Relaxed structures: ZnV2O6

Biaxial strain was applied to ZnV2O6 in the (001) plane. Positive strain is tensile. Indices refer to the conventional cell of the ordered crystal (Amm2). The atoms and the rest of the lattice relaxed, so that the only stress is the imposed one.

ZnV2O6 (Amm2), relaxed in WC (SIESTA):
{"group": "Amm2", "cell": {"a": 5.142, "b": 5.371, "c": 9.644}, "sites": [["O", "2a", 0, 0, 0.8019], ["O", "2b", 0.5, 0, 0.3436], ["O", "8f", 0.2444, 0.2251, 0.5685], ["V", "2a", 0, 0, 0.6313], ["V", "2b", 0.5, 0, 0.5077], ["Zn", "2a", 0, 0, 0.0008]]}

ZnV2O6 (Amm2), -1% biaxial strain in the (001) plane, relaxed in r2SCAN (our DFT code):
{"group": "Amm2", "cell": {"a": 5.092, "b": 5.326, "c": 9.748}, "sites": [["O", "2a", 0, 0, 0.8016], ["O", "2b", 0.5, 0, 0.3461], ["O", "8f", 0.2433, 0.2255, 0.5681], ["V", "2a", 0, 0, 0.6332], ["V", "2b", 0.5, 0, 0.5073], ["Zn", "2a", 0, 0, 0.9984]]}

ZnV2O6 (Amm2), -1% biaxial strain in the (001) plane, relaxed in PBEsol (our DFT code):
{"group": "Amm2", "cell": {"a": 5.085, "b": 5.305, "c": 9.791}, "sites": [["O", "2a", 0, 0, 0.8008], ["O", "2b", 0.5, 0, 0.3476], ["O", "8f", 0.2434, 0.2267, 0.5684], ["V", "2a", 0, 0, 0.6328], ["V", "2b", 0.5, 0, 0.5085], ["Zn", "2a", 0, 0, 0.9958]]}

ZnV2O6 (Amm2), -1% biaxial strain in the (001) plane, relaxed in WC (SIESTA):
{"group": "Amm2", "cell": {"a": 5.091, "b": 5.318, "c": 9.758}, "sites": [["O", "2a", 0, 0, 0.8011], ["O", "2b", 0.5, 0, 0.3448], ["O", "8f", 0.2451, 0.2271, 0.5692], ["V", "2a", 0, 0, 0.6324], ["V", "2b", 0.5, 0, 0.5071], ["Zn", "2a", 0, 0, 0.997]]}

ZnV2O6 (Amm2), +1% biaxial strain in the (001) plane, relaxed in r2SCAN (our DFT code):
{"group": "Amm2", "cell": {"a": 5.195, "b": 5.433, "c": 9.547}, "sites": [["O", "2a", 0, 0, 0.8027], ["O", "2b", 0.5, 0, 0.3442], ["O", "8f", 0.2419, 0.2217, 0.567], ["V", "2a", 0, 0, 0.631], ["V", "2b", 0.5, 0, 0.5085], ["Zn", "2a", 0, 0, 0.0048]]}

ZnV2O6 (Amm2), +1% biaxial strain in the (001) plane, relaxed in PBEsol (our DFT code):
{"group": "Amm2", "cell": {"a": 5.188, "b": 5.412, "c": 9.594}, "sites": [["O", "2a", 0, 0, 0.8018], ["O", "2b", 0.5, 0, 0.3459], ["O", "8f", 0.242, 0.2227, 0.5672], ["V", "2a", 0, 0, 0.6306], ["V", "2b", 0.5, 0, 0.5098], ["Zn", "2a", 0, 0, 0.0021]]}

ZnV2O6 (Amm2), +1% biaxial strain in the (001) plane, relaxed in WC (SIESTA):
{"group": "Amm2", "cell": {"a": 5.194, "b": 5.425, "c": 9.531}, "sites": [["O", "2a", 0, 0, 0.8026], ["O", "2b", 0.5, 0, 0.3423], ["O", "8f", 0.2436, 0.2231, 0.5678], ["V", "2a", 0, 0, 0.6302], ["V", "2b", 0.5, 0, 0.5082], ["Zn", "2a", 0, 0, 0.0045]]}

ZnV2O6 (Amm2), +2% biaxial strain in the (001) plane, relaxed in r2SCAN (our DFT code):
{"group": "Amm2", "cell": {"a": 5.247, "b": 5.487, "c": 9.451}, "sites": [["O", "2a", 0, 0, 0.8032], ["O", "2b", 0.5, 0, 0.3434], ["O", "8f", 0.2412, 0.2199, 0.5664], ["V", "2a", 0, 0, 0.6299], ["V", "2b", 0.5, 0, 0.5092], ["Zn", "2a", 0, 0, 0.0078]]}

ZnV2O6 (Amm2), +2% biaxial strain in the (001) plane, relaxed in PBEsol (our DFT code):
{"group": "Amm2", "cell": {"a": 5.239, "b": 5.466, "c": 9.498}, "sites": [["O", "2a", 0, 0, 0.8024], ["O", "2b", 0.5, 0, 0.3451], ["O", "8f", 0.2413, 0.2208, 0.5667], ["V", "2a", 0, 0, 0.6295], ["V", "2b", 0.5, 0, 0.5105], ["Zn", "2a", 0, 0, 0.0051]]}

ZnV2O6 (Amm2), +2% biaxial strain in the (001) plane, relaxed in WC (SIESTA):
{"group": "Amm2", "cell": {"a": 5.245, "b": 5.479, "c": 9.425}, "sites": [["O", "2a", 0, 0, 0.8033], ["O", "2b", 0.5, 0, 0.3413], ["O", "8f", 0.2428, 0.2213, 0.5672], ["V", "2a", 0, 0, 0.629], ["V", "2b", 0.5, 0, 0.509], ["Zn", "2a", 0, 0, 0.0079]]}

ZnV2O6 (Amm2), +2% biaxial strain in the (001) plane, other dimensions held, relaxed in r2SCAN (our DFT code) (doubtful: two programs disagree under PBEsol):
{"group": "Amm2", "cell": {"a": 5.247, "b": 5.487, "c": 9.646}, "sites": [["O", "2a", 0, 0, 0.8008], ["O", "2b", 0.5, 0, 0.3482], ["O", "8f", 0.2404, 0.2199, 0.5666], ["V", "2a", 0, 0, 0.6303], ["V", "2b", 0.5, 0, 0.5107], ["Zn", "2a", 0, 0, 0.003]]}

ZnV2O6 (Amm2), +2% biaxial strain in the (001) plane, other dimensions held, relaxed in PBEsol (our DFT code) (doubtful: two programs disagree under PBEsol):
{"group": "Amm2", "cell": {"a": 5.239, "b": 5.466, "c": 9.691}, "sites": [["O", "2a", 0, 0, 0.8], ["O", "2b", 0.5, 0, 0.3498], ["O", "8f", 0.2404, 0.2209, 0.5668], ["V", "2a", 0, 0, 0.6299], ["V", "2b", 0.5, 0, 0.5119], ["Zn", "2a", 0, 0, 0.0005]]}

ZnV2O6 (Amm2), +2% biaxial strain in the (001) plane, other dimensions held, relaxed in WC (SIESTA):
{"group": "Amm2", "cell": {"a": 5.245, "b": 5.479, "c": 9.644}, "sites": [["O", "2a", 0, 0, 0.8006], ["O", "2b", 0.5, 0, 0.3467], ["O", "8f", 0.2419, 0.2213, 0.5674], ["V", "2a", 0, 0, 0.6295], ["V", "2b", 0.5, 0, 0.5106], ["Zn", "2a", 0, 0, 0.0024]]}
